Relaxed structures: BaBiSe3

In BaBiSe3, one Se atom in 18 (5-fold site) was replaced by S, Br or Te. All runs used one cell of 30 atoms, in which the atoms and the lattice relaxed.

BaBiSe3 (P-1), relaxed in r2SCAN:
{"group": "P-1", "cell": {"a": 5.846, "b": 8.15, "c": 8.352, "alpha": 109.95, "beta": 110.48, "gamma": 90.01}, "sites": [["Ba", "2i", 0.1165, 0.3252, 0.2331], ["Bi", "2i", 0.3414, 0.1148, 0.6831], ["Se", "2i", 0.1427, 0.9314, 0.2853], ["Se", "2i", 0.3386, 0.4394, 0.6773], ["Se", "2i", 0.4611, 0.8416, 0.9222]]}

BaBiSe3 (P-1), relaxed in PBEsol:
{"group": "P-1", "cell": {"a": 5.809, "b": 7.979, "c": 8.179, "alpha": 109.91, "beta": 110.8, "gamma": 90.0}, "sites": [["Ba", "2i", 0.1159, 0.3273, 0.2318], ["Bi", "2i", 0.3428, 0.1127, 0.6854], ["Se", "2i", 0.1391, 0.9295, 0.2786], ["Se", "2i", 0.3397, 0.4458, 0.6792], ["Se", "2i", 0.4575, 0.8365, 0.9152]]}

BaBiSe3 (P-1), relaxed in HSE06:
{"group": "P-1", "cell": {"a": 5.783, "b": 8.102, "c": 8.503, "alpha": 109.02, "beta": 109.87, "gamma": 90.01}, "sites": [["Ba", "2i", 0.1229, 0.3263, 0.2459], ["Bi", "2i", 0.3412, 0.1149, 0.6826], ["Se", "2i", 0.1504, 0.9398, 0.301], ["Se", "2i", 0.3382, 0.441, 0.6764], ["Se", "2i", 0.4642, 0.843, 0.9284]]}

S substituting for Se (5-fold site) in BaBiSe3 (P-1), 1 in 18, relaxed in r2SCAN:
30
Lattice="4.9388 -2.923 7.4931 -2.8792 5.8476 7.5551 -7.8164 -8.7692 0.0603" pbc="T T T"
Bi -2.798 -2.911 0.87
Ba -6.879 -8.767 2.535
Se -3.788 -2.907 3.34
Se 0.902 -2.926 4.204
Se -6.885 -5.842 4.27
Ba -3.737 -5.876 5.061
Ba -3.729 -0.004 5.144
Se -3.017 -8.777 6.342
Se -3.024 2.957 6.338
Se -3.064 -2.949 6.381
Bi -7.889 -5.842 6.739
Bi -0.088 -2.928 6.682
Se -0.454 -5.85 6.995
Se -0.47 0.001 6.986
Se -8.245 -2.921 7.085
Se 2.507 -2.921 7.998
Se -5.309 -5.843 8.121
Se -5.31 -0.006 8.164
Bi 2.128 0.001 8.351
Bi -5.72 -2.928 8.532
Se -2.735 -8.78 8.736
Se -2.726 2.946 8.738
Se -2.736 -2.933 8.771
Ba -1.99 -5.851 10
Ba -2.012 0.004 9.998
Se 1.135 -0.01 10.82
S -6.723 -2.926 10.867
Se -1.933 -2.923 11.788
Ba 1.176 2.961 12.526
Bi -2.938 -2.921 14.248

S substituting for Se (5-fold site) in BaBiSe3 (P-1), 1 in 18, relaxed in PBEsol:
30
Lattice="4.8355 -2.9028 7.3376 -2.8129 5.8065 7.3941 -7.6467 -8.7078 0.0554" pbc="T T T"
Bi -2.717 -2.891 0.832
Ba -6.734 -8.707 2.497
Se -3.71 -2.892 3.312
Se -6.736 -5.801 4.126
Se 0.887 -2.906 4.077
Ba -3.648 -5.836 4.932
Ba -3.637 -0.004 5.011
Se -2.986 -8.714 6.165
Se -3.03 -2.928 6.202
Se -2.99 2.934 6.165
Bi -7.738 -5.801 6.609
Bi -0.108 -2.906 6.563
Se -0.48 -5.809 6.834
Se -0.494 0.001 6.833
Se -8.108 -2.902 6.92
Se 2.502 -2.899 7.845
Se -5.145 -5.802 7.95
Se -5.15 -0.004 7.994
Bi 2.109 -0.001 8.161
Bi -5.568 -2.907 8.339
Se -2.632 -8.719 8.585
Se -2.639 -2.909 8.622
Se -2.626 2.923 8.597
Ba -1.954 -5.81 9.801
Ba -1.97 0.005 9.807
Se 1.115 -0.006 10.639
S -6.573 -2.905 10.689
Se -1.879 -2.904 11.488
Ba 1.168 2.94 12.251
Bi -2.889 -2.904 13.959

S substituting for Se (5-fold site) in BaBiSe3 (P-1), 1 in 18, relaxed in HSE06:
30
Lattice="5.1722 -2.8894 7.5873 -2.8273 5.7836 7.5275 -7.9954 -8.6693 -0.0648" pbc="T T T"
Bi -2.848 -2.874 0.836
Ba -6.896 -8.662 2.448
Se -3.818 -2.874 3.307
Se -6.966 -5.771 4.159
Se 0.973 -2.898 4.199
Ba -3.849 -5.821 5.022
Ba -3.826 0.003 5.099
Se -2.924 -8.69 6.323
Se -2.945 2.946 6.301
Se -2.993 -2.921 6.363
Bi -7.96 -5.772 6.626
Bi 0.013 -2.895 6.683
Se -8.204 -2.888 7.049
Se -0.27 0.003 7.047
Se -0.246 -5.788 7.083
Se -5.411 -5.785 7.978
Se 2.576 -2.89 7.968
Se -5.39 -0.006 8.032
Bi 2.299 0.004 8.405
Bi -5.722 -2.886 8.466
Se -2.714 -8.682 8.706
Se -2.693 -2.91 8.746
Se -2.697 2.93 8.694
Ba -1.758 -5.785 10.015
Ba -1.809 0.004 9.975
S -6.723 -2.886 10.802
Se 1.312 -0.005 10.863
Se -1.769 -2.882 11.778
Ba 1.266 2.937 12.544
Bi -2.766 -2.885 14.233

Br substituting for Se (5-fold site) in BaBiSe3 (P-1), 1 in 18, relaxed in r2SCAN:
30
Lattice="4.9207 -3.1492 7.3886 -3.0451 6.0397 7.4649 -7.523 -8.8058 0.1452" pbc="T T T"
Bi -2.744 -2.992 0.848
Ba -6.783 -8.822 2.532
Se -3.732 -2.963 3.329
Se 1.04 -2.971 4.217
Se -6.669 -5.886 4.318
Ba -3.705 0.087 5.052
Ba -3.551 -5.925 5.182
Se -3.142 3.058 6.289
Se -2.855 -8.95 6.358
Se -3.099 -2.914 6.355
Bi 0.1 -3.036 6.709
Bi -7.709 -5.866 6.787
Se -0.4 -5.812 6.851
Se -8.161 -2.649 6.908
Se -0.559 0.166 6.875
Se 2.535 -3.283 8.045
Bi -5.468 -2.893 7.995
Se -5.274 -0.076 8.108
Se -5.14 -6.044 8.185
Bi 2.023 -0.066 8.205
Se -2.524 -8.987 8.745
Se -2.849 3.03 8.698
Se -2.667 -2.958 8.766
Ba -1.945 -5.985 9.941
Ba -2.084 0.059 9.941
Br -6.672 -2.877 10.729
Se 1.054 -0.084 10.696
Se -1.922 -2.968 11.679
Ba 1.117 2.864 12.479
Bi -2.928 -2.988 14.161

Br substituting for Se (5-fold site) in BaBiSe3 (P-1), 1 in 18, relaxed in PBEsol:
30
Lattice="4.8451 -2.9538 7.3023 -2.7917 5.8958 7.3385 -7.6201 -8.8339 0.0402" pbc="T T T"
Bi -2.691 -2.972 0.787
Ba -6.861 -8.848 2.403
Se -3.691 -2.956 3.289
Se -6.633 -5.936 4.089
Se 0.982 -2.9 4.08
Ba -3.65 0.018 4.947
Ba -3.592 -5.875 5.022
Se -2.996 2.942 6.124
Se -3.018 -8.846 6.198
Se -3.023 -2.926 6.164
Bi -7.719 -5.912 6.567
Bi 0.012 -2.94 6.575
Se -0.464 -5.878 6.729
Se -8.065 -2.942 6.729
Se -0.476 -0.004 6.767
Bi -5.36 -2.944 7.82
Se 2.497 -2.961 7.91
Se -5.158 -0.009 7.931
Se -5.155 -5.886 7.957
Bi 2.118 0.017 8.104
Se -2.586 -8.843 8.601
Se -2.587 -2.936 8.612
Se -2.591 2.943 8.553
Ba -1.906 -5.898 9.759
Ba -1.948 0.02 9.784
Br -6.544 -2.936 10.521
Se 1.111 0 10.605
Se -1.865 -2.953 11.407
Ba 1.249 2.915 12.281
Bi -2.891 -2.934 13.9

Br substituting for Se (5-fold site) in BaBiSe3 (P-1), 1 in 18, relaxed in HSE06:
30
Lattice="4.9333 -3.1039 7.408 -3.0269 6.0327 7.5012 -7.555 -8.7875 0.1078" pbc="T T T"
Bi -2.754 -2.973 0.856
Ba -6.769 -8.799 2.49
Se -3.727 -2.938 3.335
Se 1.042 -2.969 4.202
Se -6.692 -5.876 4.296
Ba -3.752 0.105 5.073
Ba -3.596 -5.885 5.203
Se -3.128 3.055 6.33
Se -2.872 -8.905 6.359
Se -3.118 -2.886 6.385
Bi 0.099 -3.013 6.685
Bi -7.719 -5.846 6.76
Se -0.386 -5.777 6.881
Se -8.151 -2.639 6.941
Se -0.517 0.179 6.917
Se 2.512 -3.232 8.031
Bi -5.473 -2.856 8.027
Se -5.294 -0.05 8.083
Se -5.167 -6.006 8.157
Bi 2.044 -0.026 8.256
Se -2.533 -8.934 8.725
Se -2.84 3.04 8.717
Se -2.675 -2.925 8.764
Ba -1.904 -5.946 9.927
Ba -2.027 0.079 9.941
Se 1.084 -0.034 10.744
Br -6.667 -2.828 10.766
Se -1.933 -2.942 11.685
Ba 1.11 2.892 12.554
Bi -2.924 -2.946 14.165

Te substituting for Se (5-fold site) in BaBiSe3 (P-1), 1 in 18, relaxed in r2SCAN:
30
Lattice="4.9215 -2.926 7.6144 -2.9378 5.859 7.7242 -7.8339 -8.7626 0.0966" pbc="T T T"
Bi -2.84 -2.905 0.94
Ba -7.049 -8.775 2.54
Se -3.838 -2.923 3.415
Se 0.932 -2.911 4.32
Se -6.985 -5.834 4.418
Ba -3.869 0.014 5.177
Ba -3.845 -5.783 5.311
Se -3.085 -8.753 6.537
Se -2.995 -2.869 6.459
Se -3.088 2.863 6.561
Bi -0.064 -2.904 6.783
Bi -7.95 -5.831 6.897
Se -0.474 -5.848 7.173
Se -8.377 -2.918 7.248
Se -0.449 -0.008 7.221
Se 2.498 -2.954 8.235
Se -5.377 -0.001 8.16
Se -5.359 -5.861 8.256
Bi -5.697 -2.865 8.46
Bi 2.103 0.038 8.586
Se -2.749 -8.756 8.946
Se -2.77 -2.894 8.871
Se -2.793 2.886 8.957
Ba -2.073 -5.83 10.177
Ba -2.021 -0.003 10.222
Te -6.637 -2.899 11.147
Se 1.121 0.032 11.073
Se -2.094 -2.917 11.978
Ba 1.132 2.867 12.987
Bi -3.059 -2.903 14.473

Te substituting for Se (5-fold site) in BaBiSe3 (P-1), 1 in 18, relaxed in PBEsol:
30
Lattice="4.7847 -2.9074 7.4575 -2.8757 5.8091 7.5729 -7.6562 -8.7128 0.1181" pbc="T T T"
Bi -2.745 -2.908 0.923
Ba -6.921 -8.718 2.528
Se -3.74 -2.9 3.416
Se 0.898 -2.904 4.165
Se -6.823 -5.809 4.301
Ba -3.79 0.01 5.114
Ba -3.743 -5.758 5.208
Se -2.986 -2.861 6.306
Se -3.077 -8.706 6.394
Se -3.068 2.85 6.395
Bi -0.097 -2.902 6.644
Bi -7.799 -5.816 6.791
Se -0.536 -5.806 7.043
Se -0.507 -0.008 7.049
Se -8.237 -2.907 7.119
Se 2.47 -2.914 8.04
Se -5.21 -5.818 8.126
Se -5.218 0.009 8.062
Bi -5.554 -2.891 8.291
Bi 2.057 0.001 8.397
Se -2.672 -2.89 8.743
Se -2.677 -8.699 8.83
Se -2.695 2.87 8.813
Ba -2.055 -5.794 10.015
Ba -2.014 -0.015 10.017
Se 1.072 -0.009 10.895
Te -6.509 -2.904 10.977
Se -2.09 -2.905 11.714
Ba 1.102 2.84 12.685
Bi -3.044 -2.904 14.226

Te substituting for Se (5-fold site) in BaBiSe3 (P-1), 1 in 18, relaxed in HSE06:
30
Lattice="5.0966 -2.8951 7.6709 -2.8952 5.8003 7.6878 -7.982 -8.6875 0.0061" pbc="T T T"
Bi -2.891 -2.882 0.902
Ba -7.071 -8.701 2.459
Se -3.884 -2.895 3.373
Se -7.045 -5.779 4.324
Se 1.012 -2.872 4.337
Ba -3.962 0.008 5.106
Ba -3.931 -5.726 5.249
Se -2.936 -2.84 6.428
Se -3.038 -8.67 6.511
Se -3.024 2.822 6.535
Bi -8.009 -5.774 6.798
Bi 0.013 -2.869 6.794
Se -0.327 -5.807 7.218
Se -8.374 -2.914 7.199
Se -0.29 -0.021 7.272
Se -5.464 -0.015 8.04
Se -5.448 -5.819 8.141
Se 2.56 -2.934 8.232
Bi -5.71 -2.849 8.394
Bi 2.235 0.035 8.609
Se -2.768 -2.86 8.824
Se -2.742 -8.674 8.904
Se -2.777 2.851 8.917
Ba -1.915 -5.777 10.15
Ba -1.849 0.003 10.205
Te -6.635 -2.883 11.077
Se 1.262 0.036 11.095
Se -1.993 -2.885 11.939
Ba 1.233 2.835 13.006
Bi -2.941 -2.877 14.435
